Relaxed structures: Mg14AgSb

One point defect at a time was put into Mg14AgSb: Mg vacancy (next to 2 Ag and 10 Mg); Mg vacancy (next to 10 Mg and 2 Sb). The perfect cell has 32 atoms. Its lattice was held, and the atoms relaxed.

Mg14AgSb (P-6m2), relaxed in PBEsol (VASP):
{"group": "P-6m2", "cell": {"a": 6.271, "c": 10.214}, "sites": [["Ag", "1a", 0, 0, 0], ["Mg", "2i", "2/3", "1/3", 0.2524], ["Mg", "3j", 0.5017, 0.0034, 0], ["Mg", "3k", 0.0002, 0.5001, 0.5], ["Mg", "6n", 0.1659, 0.3318, 0.2423], ["Sb", "1b", 0, 0, 0.5]]}

A neutral Mg vacancy (next to 2 Ag and 10 Mg) in Mg14AgSb (P-6m2), 32-atom cell, relaxed in r2SCAN (VASP):
{"group": "Amm2", "cell": {"a": 20.447, "b": 6.272, "c": 10.863}, "sites": [["Ag", "2a", 0, 0, 0.9955], ["Ag", "2b", 0.5, 0, 0.0008], ["Mg", "2b", 0.5, 0, 0.5025], ["Mg", "4c", 0.123, 0, 0.1677], ["Mg", "4c", 0.1255, 0, 0.6701], ["Mg", "4c", 0.245, 0, 0.501], ["Mg", "4c", 0.3727, 0, 0.6677], ["Mg", "4c", 0.3771, 0, 0.1675], ["Mg", "4d", 0, 0.2465, 0.7229], ["Mg", "4e", 0.5, 0.2482, 0.7508], ["Mg", "8f", 0.11, 0.2448, 0.421], ["Mg", "8f", 0.2485, 0.2491, 0.7532], ["Mg", "8f", 0.377, 0.2497, 0.9184], ["Sb", "4c", 0.246, 0, 0.0002]]}

A neutral Mg vacancy (next to 2 Ag and 10 Mg) in Mg14AgSb (P-6m2), 32-atom cell, relaxed in PBEsol (VASP):
{"group": "Amm2", "cell": {"a": 20.429, "b": 6.271, "c": 10.862}, "sites": [["Ag", "2a", 0, 0, 0.9967], ["Ag", "2b", 0.5, 0, 0.0006], ["Mg", "2b", 0.5, 0, 0.5026], ["Mg", "4c", 0.1232, 0, 0.1684], ["Mg", "4c", 0.1261, 0, 0.6716], ["Mg", "4c", 0.2444, 0, 0.5008], ["Mg", "4c", 0.3722, 0, 0.6674], ["Mg", "4c", 0.3772, 0, 0.1666], ["Mg", "4d", 0, 0.2449, 0.7188], ["Mg", "4e", 0.5, 0.2477, 0.7505], ["Mg", "8f", 0.108, 0.2442, 0.4223], ["Mg", "8f", 0.2485, 0.2495, 0.7535], ["Mg", "8f", 0.377, 0.2491, 0.9184], ["Sb", "4c", 0.2452, 0, 0.0001]]}

A neutral Mg vacancy (next to 10 Mg and 2 Sb) in Mg14AgSb (P-6m2), 32-atom cell, relaxed in r2SCAN (VASP):
{"group": "Amm2", "cell": {"a": 20.447, "b": 6.272, "c": 10.863}, "sites": [["Ag", "4c", 0.2528, 0, 0.0002], ["Mg", "2a", 0, 0, 0.5026], ["Mg", "4c", 0.1253, 0, 0.6684], ["Mg", "4c", 0.1296, 0, 0.1682], ["Mg", "4c", 0.2542, 0, 0.5025], ["Mg", "4c", 0.3728, 0, 0.1647], ["Mg", "4c", 0.3778, 0, 0.665], ["Mg", "4d", 0, 0.2493, 0.7521], ["Mg", "4e", 0.5, 0.2494, 0.7397], ["Mg", "8f", 0.1304, 0.2498, 0.4192], ["Mg", "8f", 0.252, 0.2472, 0.7516], ["Mg", "8f", 0.3775, 0.2477, 0.4163], ["Sb", "2a", 0, 0, 0.0018], ["Sb", "2b", 0.5, 0, 0.9927]]}

A neutral Mg vacancy (next to 10 Mg and 2 Sb) in Mg14AgSb (P-6m2), 32-atom cell, relaxed in PBEsol (VASP):
{"group": "Amm2", "cell": {"a": 20.429, "b": 6.271, "c": 10.862}, "sites": [["Ag", "4c", 0.253, 0, 0.9998], ["Mg", "2a", 0, 0, 0.5018], ["Mg", "4c", 0.125, 0, 0.6679], ["Mg", "4c", 0.13, 0, 0.1671], ["Mg", "4c", 0.2542, 0, 0.5028], ["Mg", "4c", 0.3726, 0, 0.1644], ["Mg", "4c", 0.3792, 0, 0.6643], ["Mg", "4d", 0, 0.2496, 0.7515], ["Mg", "4e", 0.5, 0.2494, 0.243], ["Mg", "8f", 0.1306, 0.2495, 0.9188], ["Mg", "8f", 0.2523, 0.2465, 0.7513], ["Mg", "8f", 0.3771, 0.2485, 0.4167], ["Sb", "2a", 0, 0, 0.0013], ["Sb", "2b", 0.5, 0, 0.9952]]}
